Relaxed structures: SrZn2P2

In SrZn2P2, one Zn atom in 10 was replaced by Al, Cu or Ag. All runs used one cell of 25 atoms, in which the atoms and the lattice relaxed.

SrZn2P2 (I4/mmm), relaxed in r2SCAN (our DFT code):
{"group": "I4/mmm", "cell": {"a": 3.924, "c": 12.996}, "sites": [["P", "4e", 0, 0, 0.364], ["Sr", "2a", 0, 0, 0], ["Zn", "4d", 0, 0.5, 0.25]]}

SrZn2P2 (I4/mmm), relaxed in vdW-DF2 (VASP):
{"group": "I4/mmm", "cell": {"a": 4.049, "c": 13.414}, "sites": [["P", "4e", 0, 0, 0.3661], ["Sr", "2a", 0, 0, 0], ["Zn", "4d", 0, 0.5, 0.25]]}

SrZn2P2 (I4/mmm), relaxed in r2SCAN+SOC (our DFT code):
{"group": "I4/mmm", "cell": {"a": 3.924, "c": 12.996}, "sites": [["P", "4e", 0, 0, 0.364], ["Sr", "2a", 0, 0, 0], ["Zn", "4d", 0, 0.5, 0.25]]}

Al substituting for Zn in SrZn2P2 (I4/mmm), 1 in 10, relaxed in r2SCAN (our DFT code):
{"group": "I-4", "cell": {"a": 8.808, "c": 12.915}, "sites": [["Al", "2d", 0, 0.5, 0.75], ["P", "4e", 0, 0, 0.1351], ["P", "8g", 0.0956, 0.7017, 0.3652], ["P", "8g", 0.0988, 0.694, 0.6394], ["Sr", "2b", 0, 0, 0.5], ["Sr", "8g", 0.1006, 0.7017, 0.0035], ["Zn", "2c", 0, 0.5, 0.25], ["Zn", "8g", 0.1006, 0.1934, 0.7488], ["Zn", "8g", 0.1025, 0.2018, 0.247]]}

Al substituting for Zn in SrZn2P2 (I4/mmm), 1 in 10, relaxed in PBEsol (our DFT code):
{"group": "I-4", "cell": {"a": 8.729, "c": 12.692}, "sites": [["Al", "2d", 0, 0.5, 0.75], ["P", "4e", 0, 0, 0.1323], ["P", "8g", 0.0959, 0.7014, 0.3681], ["P", "8g", 0.0992, 0.6949, 0.6361], ["Sr", "2b", 0, 0, 0.5], ["Sr", "8g", 0.1008, 0.7016, 0.0037], ["Zn", "2c", 0, 0.5, 0.25], ["Zn", "8g", 0.1007, 0.1937, 0.7488], ["Zn", "8g", 0.1023, 0.2017, 0.2471]]}

Al substituting for Zn in SrZn2P2 (I4/mmm), 1 in 10, relaxed in vdW-DF2 (VASP):
{"group": "I-4", "cell": {"a": 9.107, "c": 13.367}, "sites": [["Al", "2a", 0, 0, 0], ["P", "4f", 0, 0.5, 0.1169], ["P", "8g", 0.0931, 0.203, 0.6177], ["P", "8g", 0.0978, 0.189, 0.8891], ["Sr", "2d", 0, 0.5, 0.75], ["Sr", "8g", 0.1013, 0.2023, 0.2549], ["Zn", "2b", 0, 0, 0.5], ["Zn", "8g", 0.0998, 0.692, 0.9977], ["Zn", "8g", 0.1051, 0.7019, 0.4964]]}

Al substituting for Zn in SrZn2P2 (I4/mmm), 1 in 10, relaxed in r2SCAN+SOC (our DFT code):
{"group": "I-4", "cell": {"a": 8.807, "c": 12.915}, "sites": [["Al", "2d", 0, 0.5, 0.75], ["P", "4e", 0, 0, 0.1351], ["P", "8g", 0.0956, 0.7017, 0.3652], ["P", "8g", 0.0988, 0.694, 0.6394], ["Sr", "2b", 0, 0, 0.5], ["Sr", "8g", 0.1006, 0.7017, 0.0035], ["Zn", "2c", 0, 0.5, 0.25], ["Zn", "8g", 0.1007, 0.1934, 0.7488], ["Zn", "8g", 0.1025, 0.2018, 0.247]]}

Cu substituting for Zn in SrZn2P2 (I4/mmm), 1 in 10, relaxed in r2SCAN (our DFT code):
{"group": "I-4", "cell": {"a": 8.812, "c": 12.685}, "sites": [["Cu", "2d", 0, 0.5, 0.75], ["P", "4e", 0, 0, 0.1376], ["P", "8g", 0.099, 0.6995, 0.6336], ["P", "8g", 0.1044, 0.6983, 0.3642], ["Sr", "2b", 0, 0, 0.5], ["Sr", "8g", 0.0986, 0.6995, 0.9971], ["Zn", "2c", 0, 0.5, 0.25], ["Zn", "8g", 0.0979, 0.1983, 0.2543], ["Zn", "8g", 0.0987, 0.2075, 0.7502]]}

Cu substituting for Zn in SrZn2P2 (I4/mmm), 1 in 10, relaxed in PBEsol (our DFT code):
{"group": "I-4", "cell": {"a": 8.739, "c": 12.428}, "sites": [["Cu", "2d", 0, 0.5, 0.75], ["P", "4e", 0, 0, 0.1347], ["P", "8g", 0.0986, 0.6988, 0.6305], ["P", "8g", 0.1044, 0.6983, 0.3674], ["Sr", "2b", 0, 0, 0.5], ["Sr", "8g", 0.099, 0.6996, 0.9973], ["Zn", "2c", 0, 0.5, 0.25], ["Zn", "8g", 0.0982, 0.1984, 0.2545], ["Zn", "8g", 0.0988, 0.2072, 0.7502]]}

Cu substituting for Zn in SrZn2P2 (I4/mmm), 1 in 10, relaxed in vdW-DF2 (VASP):
{"group": "I-4", "cell": {"a": 9.071, "c": 13.209}, "sites": [["Cu", "2a", 0, 0, 0], ["P", "4f", 0, 0.5, 0.1143], ["P", "8g", 0.0996, 0.2015, 0.8806], ["P", "8g", 0.1053, 0.1979, 0.6159], ["Sr", "2d", 0, 0.5, 0.75], ["Sr", "8g", 0.0979, 0.1996, 0.2464], ["Zn", "2b", 0, 0, 0.5], ["Zn", "8g", 0.0959, 0.6979, 0.5046], ["Zn", "8g", 0.0981, 0.7106, 0.0005]]}

Cu substituting for Zn in SrZn2P2 (I4/mmm), 1 in 10, relaxed in r2SCAN+SOC (our DFT code):
{"group": "I-4", "cell": {"a": 8.811, "c": 12.686}, "sites": [["Cu", "2d", 0, 0.5, 0.75], ["P", "4e", 0, 0, 0.1376], ["P", "8g", 0.0991, 0.6996, 0.6336], ["P", "8g", 0.1043, 0.6983, 0.3642], ["Sr", "2b", 0, 0, 0.5], ["Sr", "8g", 0.0986, 0.6995, 0.9971], ["Zn", "2c", 0, 0.5, 0.25], ["Zn", "8g", 0.0979, 0.1983, 0.2543], ["Zn", "8g", 0.0987, 0.2075, 0.7502]]}

Ag substituting for Zn in SrZn2P2 (I4/mmm), 1 in 10, relaxed in r2SCAN (our DFT code):
{"group": "I-4", "cell": {"a": 8.877, "c": 12.724}, "sites": [["Ag", "2d", 0, 0.5, 0.75], ["P", "4e", 0, 0, 0.1375], ["P", "8g", 0.1049, 0.7113, 0.6297], ["P", "8g", 0.1063, 0.6964, 0.3635], ["Sr", "2b", 0, 0, 0.5], ["Sr", "8g", 0.0977, 0.699, 0.9962], ["Zn", "2c", 0, 0.5, 0.25], ["Zn", "8g", 0.0947, 0.1995, 0.2532], ["Zn", "8g", 0.1002, 0.204, 0.7501]]}

Ag substituting for Zn in SrZn2P2 (I4/mmm), 1 in 10, relaxed in PBEsol (our DFT code):
{"group": "I-4", "cell": {"a": 8.802, "c": 12.463}, "sites": [["Ag", "2d", 0, 0.5, 0.75], ["P", "4e", 0, 0, 0.1343], ["P", "8g", 0.1047, 0.7102, 0.6269], ["P", "8g", 0.1053, 0.6968, 0.367], ["Sr", "2b", 0, 0, 0.5], ["Sr", "8g", 0.0976, 0.699, 0.9962], ["Zn", "2c", 0, 0.5, 0.25], ["Zn", "8g", 0.0954, 0.1997, 0.2528], ["Zn", "8g", 0.1002, 0.2035, 0.7499]]}

Ag substituting for Zn in SrZn2P2 (I4/mmm), 1 in 10, relaxed in vdW-DF2 (VASP):
{"group": "I-4", "cell": {"a": 9.16, "c": 13.184}, "sites": [["Ag", "2d", 0, 0.5, 0.75], ["P", "4e", 0, 0, 0.1357], ["P", "8g", 0.1052, 0.7132, 0.6265], ["P", "8g", 0.1077, 0.6954, 0.3649], ["Sr", "2b", 0, 0, 0.5], ["Sr", "8g", 0.0973, 0.6994, 0.995], ["Zn", "2c", 0, 0.5, 0.25], ["Zn", "8g", 0.094, 0.1991, 0.2539], ["Zn", "8g", 0.1005, 0.2049, 0.7504]]}

Ag substituting for Zn in SrZn2P2 (I4/mmm), 1 in 10, relaxed in r2SCAN+SOC (our DFT code):
{"group": "I-4", "cell": {"a": 8.877, "c": 12.724}, "sites": [["Ag", "2d", 0, 0.5, 0.75], ["P", "4e", 0, 0, 0.1375], ["P", "8g", 0.1051, 0.7113, 0.6298], ["P", "8g", 0.106, 0.6965, 0.3635], ["Sr", "2b", 0, 0, 0.5], ["Sr", "8g", 0.0977, 0.699, 0.9962], ["Zn", "2c", 0, 0.5, 0.25], ["Zn", "8g", 0.0947, 0.1996, 0.253], ["Zn", "8g", 0.1001, 0.204, 0.75]]}
